Relaxed structures: GeSb2Se2Te2

In GeSb2Se2Te2, one Sb atom in 8 (next to 6 Se) was replaced by Zn, Cd or Pb. All runs used one cell of 28 atoms, in which the atoms and the lattice relaxed.

GeSb2Se2Te2 (R3m), relaxed in rVV10:
{"group": "R3m", "cell": {"a": 4.226, "c": 40.654}, "sites": [["Ge", "3a", 0, 0, 0.4263], ["Sb", "3a", 0, 0, 0.0022], ["Sb", "3a", 0, 0, 0.5772], ["Se", "3a", 0, 0, 0.2912], ["Se", "3a", 0, 0, 0.7068], ["Te", "3a", 0, 0, 0.1293], ["Te", "3a", 0, 0, 0.867]]}

Zn substituting for Sb (next to 6 Se) in GeSb2Se2Te2 (R3m), 1 in 8, relaxed in rVV10:
{"group": "R3m", "cell": {"a": 8.365, "c": 40.915}, "sites": [["Ge", "3a", 0, 0, 0.4254], ["Ge", "9b", 0.1678, 0.3356, 0.7588], ["Sb", "3a", 0, 0, 0.5817], ["Sb", "9b", 0.0008, 0.5004, 0.5765], ["Sb", "9b", 0.1686, 0.3373, 0.3336], ["Se", "3a", 0, 0, 0.2898], ["Se", "3a", 0, 0, 0.7063], ["Se", "9b", 0.0058, 0.5029, 0.7048], ["Se", "9b", 0.1689, 0.3378, 0.6248], ["Te", "3a", 0, 0, 0.129], ["Te", "3a", 0, 0, 0.8659], ["Te", "9b", 0.0008, 0.5004, 0.1284], ["Te", "9b", 0.1691, 0.3382, 0.2009], ["Zn", "3a", 0, 0, 0.0183]]}

Cd substituting for Sb (next to 6 Se) in GeSb2Se2Te2 (R3m), 1 in 8, relaxed in rVV10:
{"group": "R3m", "cell": {"a": 8.393, "c": 40.716}, "sites": [["Cd", "3a", 0, 0, 0.9982], ["Ge", "3a", 0, 0, 0.5751], ["Ge", "9b", 0.0012, 0.5006, 0.5741], ["Sb", "3a", 0, 0, 0.422], ["Sb", "9b", 0.1679, 0.3357, 0.3308], ["Sb", "9b", 0.1682, 0.3365, 0.7553], ["Se", "3a", 0, 0, 0.2926], ["Se", "3a", 0, 0, 0.709], ["Se", "9b", 0.0076, 0.5038, 0.7085], ["Se", "9b", 0.1667, 0.3333, 0.6273], ["Te", "3a", 0, 0, 0.1332], ["Te", "3a", 0, 0, 0.8708], ["Te", "9b", 0.0015, 0.5007, 0.1324], ["Te", "9b", 0.1668, 0.3336, 0.2046]]}

Pb substituting for Sb (next to 6 Se) in GeSb2Se2Te2 (R3m), 1 in 8, relaxed in rVV10:
{"group": "R3m", "cell": {"a": 8.453, "c": 40.62}, "sites": [["Ge", "3a", 0, 0, 0.5743], ["Ge", "9b", 0.1677, 0.3354, 0.9067], ["Pb", "3a", 0, 0, 0.9987], ["Sb", "3a", 0, 0, 0.4221], ["Sb", "9b", 0.1667, 0.3334, 0.7568], ["Sb", "9b", 0.1686, 0.3372, 0.3304], ["Se", "3a", 0, 0, 0.2924], ["Se", "3a", 0, 0, 0.7086], ["Se", "9b", 0.0143, 0.5071, 0.2917], ["Se", "9b", 0.1704, 0.3408, 0.0437], ["Te", "3a", 0, 0, 0.1336], ["Te", "3a", 0, 0, 0.871], ["Te", "9b", 0.0012, 0.5006, 0.8703], ["Te", "9b", 0.1668, 0.3336, 0.4669]]}
